Crystal record: ScMnGa3 (P4/mmm)

The starting structure is that of ErRuGa3 (Pm-3m), with Ru replaced by Mn, and Er replaced by Sc.

Method
VASP relaxed the atoms and the lattice in PBE, with PBE PAW potentials (Sc_sv, Mn_pv, Ga_d), a 520 eV cutoff, Gaussian smearing of 0.1 eV and 4×4×4 k-points along the computed cell's own vectors. The spins are collinear and spin–orbit coupling is left out, so no moment has an orbital part. An atom's moment is the part within a sphere round it, so the atoms' moments needn't add up to the cell's. In a test, such moments on V to Ni lay typically 0.2 to 0.4 μB from measured ordered moments. In a test, a search of spin orders like the one below ended with antiparallel spins for three in four known antiferromagnets, and with parallel ones for seven in eight ferromagnets.

Computing times, on virtual CPUs of a shared server
Method | k-points | Work | Runs | Total CPU time
PBE (VASP) | 4×4×4 | 1 cell of 15 atoms, relaxed | 6 | 87 min
A total includes any relaxation, mostly from another method's geometry, and further runs for band edges, spin states, other properties or references, whose cells and meshes can differ.

The PBE formation energy is against the pure elements, each relaxed by the same method, and has no fitted corrections. In a test on known compounds, such values lay typically 0.05 eV per atom from measured enthalpies, and over 0.18 in one case of ten. It doesn't show whether the crystal is stable against other compounds.

Structure
The crystal is tetragonal, P4/mmm (No. 123), with a = 6.224 Å, c = 6.356 Å. These and the sites are of the conventional cell, and the computed one has 15 atoms.

Element | Site | Position | Spin moment in PBE (μB)
Sc | 2e | 0, 1/2, 1/2 | −0.04
Sc | 1c | 1/2, 1/2, 0 | −0.06
Mn | 2f | 0, 1/2, 0 | 2.61
Mn | 1b | 0, 0, 1/2 | −2.63
Ga | 1d | 1/2, 1/2, 1/2 | 0.00
Ga | 8r | 0.2163, 0.2163, 0.2173 | −0.02

Results
Net spin moment of the 15-atom cell: PBE gives 2.34 μB
Formation energy: PBE gives −0.378 eV/atom
Volume: PBE gives 16.42 Å³ per atom

In PBE the state given has antiparallel spins that don't cancel, and no gap or one of under 0.1 eV. Its spins started with sizes of 4 μB on Mn. The crystal was first relaxed from a start with parallel spins, and one other pattern of signs was then tried at that geometry. That lay 93 meV per atom of Mn below the first state, so it was relaxed in its turn and is the one given. The first had parallel spins, with a net moment of 6.09 μB for this cell. An order that wasn't tried may lie lower. The relaxation kept the symmetry of the atoms and their starting spins. Any distortions of under 0.02 Å were then averaged out. The crystal started in the space group Pm-3m and ended in P4/mmm. That change may belong to this one state at 0 K, and need not be seen in a sample.